Monoclinic ZrTiGaC from first principles

ZrTiGaC was modelled from Zr2GaC (R3m) by making a 1 + 1 superlattice of Zr and Ti (10-10) planes (on the ordered crystal's own axes).

Structure relaxed by r2SCAN in our DFT code. Also run on that structure: the hybrid HSE06 (our DFT code). Relaxed separately: PBEsol (our DFT code) and the machine-learned potential SevenNet-0.

Computing times, on virtual CPUs of a shared Intel Xeon server
Method | k-points | One run
r2SCAN (our DFT code) | 12×7×6 | 3.2 min on 2 CPUs
r2SCAN (VASP) | 12×7×6 | not given
PBEsol (our DFT code) | 12×7×6 | 4 min on 1 CPU
r2SCAN (our DFT code, second run) | 12×7×6 | 3.4 min on 1 CPU
HSE06 (our DFT code) | 11×7×6 | 3.3 min on 8 CPUs
SevenNet-0 | n/a | under 1 s on 1 CPU
PBEsol+DMFT (w2dynamics) | 12×6×6 | not given
One run is the wall time to compute the 8-atom cell from scratch, at fixed geometry with those k-points, plus any analysis of its bands, orbitals and charges, which differs between methods. DMFT's k-points and times are for primitive cells, which can have fewer atoms, and one run covers its bands and all the iterations of its loop.

The formation energy's elemental references include diamond-cubic C. HSE06 tends to make a metal's bands too wide and its moments too large, so a GGA is often nearer to measurement. The density of states is a broadened average over interpolated bands, and can be 20% or more from the value at the Fermi level itself.

The crystal is monoclinic (Pm). Its primitive cell in fractional coordinates:
a, b, c = 3.199, 5.571, 7.081 Å; α, β, γ = 105.27°, 90°, 90°
C 0 0.6102 0.8293
C 0.5 0.1103 0.8271
Ga 0 0.3843 0.3232
Ga 0.5 0.9933 0.3246
Ti 0 0.995 0.9826
Ti 0 0.2226 0.6651
Zr 0.5 0.5078 0.0177
Zr 0.5 0.7097 0.63

Formation energy (eV/atom): r2SCAN gives −0.833, PBEsol gives −0.780, SevenNet-0 gives −0.753
Volume per atom (Å³): r2SCAN gives 15.22, PBEsol gives 14.87, SevenNet-0 gives 15.50
Bulk modulus (GPa): SevenNet-0 gives 124
Density of states within 0.4 eV of E_F (states/eV per atom): r2SCAN gives 0.40, HSE06 gives 0.29, PBEsol gives 0.47

It has no band gap in r2SCAN, and the states at the Fermi level are mainly Ti d and Zr d. It has none in HSE06 either. Dynamical mean-field theory (PBEsol+DMFT in w2dynamics; U = 3.7 eV and J = 0.57 eV on Ti d) describes the paramagnet at 600 K. Such results depend on U and J. The paramagnet is a Fermi liquid. It has a mass enhancement of 1.1 and no large unscreened d moment.

At 0 K, SevenNet-0 finds no imaginary vibration in a supercell of 64 atoms.